Relaxed structures: In2BrI

In In2BrI, one Br atom in 6 was replaced by S, Cl or Se. All runs used one cell of 24 atoms, in which the atoms and the lattice relaxed.

In2BrI (Amm2), relaxed in PBE (VASP):
{"group": "Amm2", "cell": {"a": 4.83, "b": 4.786, "c": 12.785}, "sites": [["Br", "2b", 0.5, 0, 0.8503], ["I", "2a", 0, 0, 0.1412], ["In", "2a", 0, 0, 0.3952], ["In", "2b", 0.5, 0, 0.6133]]}

S substituting for Br in In2BrI (Amm2), 1 in 6, relaxed in PBE (VASP):
{"group": "Imm2", "cell": {"a": 9.294, "b": 14.475, "c": 12.769}, "sites": [["Br", "2a", 0, 0, 0.4041], ["Br", "4d", 0, 0.1737, 0.9086], ["Br", "4d", 0, 0.3426, 0.4], ["I", "4c", 0.2482, 0.5, 0.6122], ["I", "8e", 0.2484, 0.3349, 0.1129], ["In", "2a", 0, 0, 0.6418], ["In", "2b", 0, 0.5, 0.103], ["In", "4c", 0.243, 0.5, 0.3529], ["In", "4d", 0, 0.1678, 0.1471], ["In", "4d", 0, 0.3291, 0.6243], ["In", "8e", 0.2166, 0.3545, 0.8531], ["S", "2b", 0, 0.5, 0.8972]]}

Cl substituting for Br in In2BrI (Amm2), 1 in 6, relaxed in PBE (VASP):
{"group": "Imm2", "cell": {"a": 9.648, "b": 14.349, "c": 12.754}, "sites": [["Br", "2a", 0, 0, 0.4003], ["Br", "4d", 0, 0.1686, 0.9001], ["Br", "4d", 0, 0.3325, 0.3985], ["Cl", "2b", 0, 0.5, 0.9069], ["I", "4c", 0.2499, 0.5, 0.6081], ["I", "8e", 0.2492, 0.1672, 0.6097], ["In", "2a", 0, 0, 0.6375], ["In", "2b", 0, 0.5, 0.1285], ["In", "4c", 0.2462, 0.5, 0.3529], ["In", "4d", 0, 0.1665, 0.1379], ["In", "4d", 0, 0.3334, 0.6354], ["In", "8e", 0.2448, 0.3352, 0.8556]]}

Se substituting for Br in In2BrI (Amm2), 1 in 6, relaxed in PBE (VASP):
{"group": "Imm2", "cell": {"a": 9.288, "b": 14.549, "c": 12.72}, "sites": [["Br", "2b", 0, 0.5, 0.5959], ["Br", "4d", 0, 0.1554, 0.5996], ["Br", "4d", 0, 0.3215, 0.0933], ["I", "4c", 0.2452, 0.5, 0.8906], ["I", "8e", 0.2477, 0.3337, 0.3875], ["In", "2a", 0, 0, 0.8861], ["In", "2b", 0, 0.5, 0.3586], ["In", "4c", 0.2377, 0, 0.6503], ["In", "4d", 0, 0.166, 0.3714], ["In", "4d", 0, 0.33, 0.8545], ["In", "8e", 0.2244, 0.1496, 0.1463], ["Se", "2a", 0, 0, 0.1051]]}
